Relaxed structures: Ca2Ga2O5

In Ca2Ga2O5, a fraction x of the Ga atoms was replaced by Al. Every composition used one cell of 18 atoms with 4 of these sites, and the atoms and the lattice relaxed.

Ca4AlGa3O10 (C2), relaxed in PBEsol (VASP):
{"group": "C2", "cell": {"a": 15.567, "b": 5.3, "c": 5.495, "beta": 110.46}, "sites": [["Al", "2a", 0, 0.5159, 0], ["Ca", "4c", 0.1062, 0.0064, 0.1311], ["Ca", "4c", 0.1065, 0.5042, 0.5797], ["Ga", "2b", 0, 0.0155, 0.5], ["Ga", "4c", 0.2481, 0.4681, 0.1789], ["O", "4c", 0.0124, 0.7605, 0.7628], ["O", "4c", 0.0126, 0.2677, 0.7708], ["O", "4c", 0.136, 0.5405, 0.1977], ["O", "4c", 0.1424, 0.0484, 0.5723], ["O", "4c", 0.2497, 0.6132, 0.8671]]}

Ca2AlGaO5 (P1), relaxed in PBEsol (VASP):
18
Lattice="0 0.0026 5.2897 0.0119 5.4944 0.0027 -7.2165 2.733 2.6463" pbc="T T T"
O -0.183 1.372 1.269
O -3.602 2.001 2.036
O -5.098 5.109 2.417
O -1.999 5.172 2.465
Ca -5.67 2.884 2.612
Ca -1.545 2.904 2.622
Al -0.004 5.497 2.566
Al -3.571 5.879 2.82
O -0.181 1.335 3.877
O -7.029 6.859 3.919
O -3.604 6.158 4.604
O -5.253 3.083 5.092
O -2.052 3.138 5.053
Ca -5.661 5.337 5.27
Ca -1.533 5.36 5.255
Ga -3.634 2.341 5.459
O -7.022 6.903 6.525
Ga -7.196 5.484 7.858

Ca4Al3GaO10 (Cm), relaxed in PBEsol (VASP):
{"group": "Cm", "cell": {"a": 7.521, "b": 14.504, "c": 5.235, "beta": 134.05}, "sites": [["Al", "2a", 0.3207, 0, 0.6044], ["Al", "4b", 0.2501, 0.2491, 0.4831], ["Ca", "4b", 0.2271, 0.1437, 0.9676], ["Ca", "4b", 0.2751, 0.3564, 0.0157], ["Ga", "2a", 0.1782, 0.5, 0.4608], ["O", "2a", 0.1216, 0.5, 0.7613], ["O", "2a", 0.366, 0, 0.9906], ["O", "4b", 0.0032, 0.2605, 0.4874], ["O", "4b", 0.1943, 0.1092, 0.4089], ["O", "4b", 0.3095, 0.3872, 0.5223], ["O", "4b", 0.4975, 0.2397, 0.9818]]}

Ca2Al2O5 (Ima2), relaxed in r2SCAN (VASP):
{"group": "Ima2", "cell": {"a": 14.396, "b": 5.41, "c": 5.233}, "sites": [["Al", "4a", 0, 0, 0.516], ["Al", "4b", 0.25, 0.0747, 0.4673], ["Ca", "8c", 0.1074, 0.5241, 0.5096], ["O", "4b", 0.25, 0.1375, 0.1318], ["O", "8c", 0.0102, 0.2477, 0.2649], ["O", "8c", 0.1411, 0.5552, 0.0303]]}
